Orthorhombic Cd4Mn2O7 from first principles

The starting structure is that of Ca4Mn2O7 (Cmce), with Ca replaced by Cd.

Method
VASP relaxed the atoms and the lattice in PBE+U, with PBE PAW potentials (O, Mn_pv, Cd), a 520 eV cutoff, Gaussian smearing of 0.05 eV, U = 3.9 eV on Mn d and 5×5×2 k-points along the computed cell's own vectors. r2SCAN was run once at that geometry, with no U, from the same starting spins. The spins are collinear and spin–orbit coupling is left out, so no moment has an orbital part. An atom's moment is the part within a sphere round it, so the atoms' moments needn't add up to the cell's. In a test, such moments on V to Ni lay typically 0.2 to 0.4 μB from measured ordered moments. In a test, a search of spin orders like the one below ended with antiparallel spins for three in four known antiferromagnets, and with parallel ones for seven in eight ferromagnets.

Computing times, on virtual CPUs of a shared Intel Xeon server
Method | k-points | Work | Runs | Total CPU time
PBE+U (VASP) | 5×5×2 | 1 cell of 26 atoms, relaxed | 6 | 4.9 h
r2SCAN (VASP) | 5×5×2 | 1 cell of 26 atoms, fixed geometry | 1 | 91 min
A total includes any relaxation, mostly from another method's geometry, and further runs for band edges, spin states, other properties or references, whose cells and meshes can differ.

The PBE+U formation energy is against the pure elements, each relaxed by the same method but with no U on Mn. It includes the fitted corrections of Wang et al. (2021) that the Materials Project uses: −0.687 eV for each O and −1.668 eV for each Mn. In a test on known compounds, such values lay typically 0.05 eV per atom from measured enthalpies, and over 0.18 in one case of ten. It doesn't show whether the crystal is stable against other compounds.

Structure
The crystal is orthorhombic (Cmce). Its 26-atom cell in JSON:
{"lattice_angstrom": [[6.0701, -2.7852, 0.0], [6.0701, 2.7852, 0.0], [0.0, 0.0, 9.9332]], "species": ["O", "O", "O", "O", "O", "O", "O", "O", "O", "O", "O", "O", "O", "O", "Mn", "Mn", "Mn", "Mn", "Cd", "Cd", "Cd", "Cd", "Cd", "Cd", "Cd", "Cd"], "fractional": [[0.5, 0.5, 0.0], [0.0, 0.0, 0.5], [0.9057, 0.0943, 0.8249], [0.4057, 0.5943, 0.6751], [0.5943, 0.4057, 0.3249], [0.0943, 0.9057, 0.1751], [0.0758, 0.6003, 0.3748], [0.8997, 0.4242, 0.1252], [0.4242, 0.8997, 0.8748], [0.6003, 0.0758, 0.6252], [0.9242, 0.3997, 0.6252], [0.1003, 0.5758, 0.8748], [0.3997, 0.9242, 0.3748], [0.5758, 0.1003, 0.1252], [0.7655, 0.2345, 0.1238], [0.7345, 0.2655, 0.6238], [0.2655, 0.7345, 0.3762], [0.2345, 0.7655, 0.8762], [0.962, 0.3497, 0.3736], [0.1503, 0.538, 0.1264], [0.538, 0.1503, 0.8736], [0.3497, 0.962, 0.6264], [0.6503, 0.038, 0.3736], [0.462, 0.8497, 0.1264], [0.8497, 0.462, 0.8736], [0.038, 0.6503, 0.6264]]}

Spin moments in μB, in the same order of atoms:
PBE+U: 0.00 0.00 0.06 −0.06 0.06 −0.06 0.02 −0.02 0.02 −0.02 −0.02 0.02 0.02 −0.02 3.79 3.79 −3.79 −3.79 0.00 0.00 0.00 0.00 0.00 0.00 0.00 0.00
r2SCAN: 0.00 0.00 0.05 −0.05 0.05 −0.05 0.00 0.00 0.00 0.00 0.00 0.00 0.00 0.00 3.62 3.62 −3.62 −3.62 0.00 0.00 0.00 0.00 0.00 0.00 0.00 0.00

Results
Property | Method and value
Net spin moment of the 26-atom cell | PBE+U gives 0.00 μB, r2SCAN gives 0.00 μB
Formation energy | PBE+U gives −1.519 eV/atom
Volume | PBE+U gives 12.92 Å³ per atom

In PBE+U the state given has antiparallel spins that cancel, and a gap at the computed k-points. Its spins started with sizes of 5 μB on Mn. The crystal was first relaxed from a start with parallel spins, and two other patterns of signs were then tried at that geometry. The lower lay 6 meV per atom of Mn below the first state, so it was relaxed in its turn and is the one given. The first had parallel spins, with a net moment of 16.00 μB for this cell. So small a difference leaves the true order open. The relaxation kept the symmetry of the atoms and their starting spins. Any distortions of under 0.02 Å were then averaged out.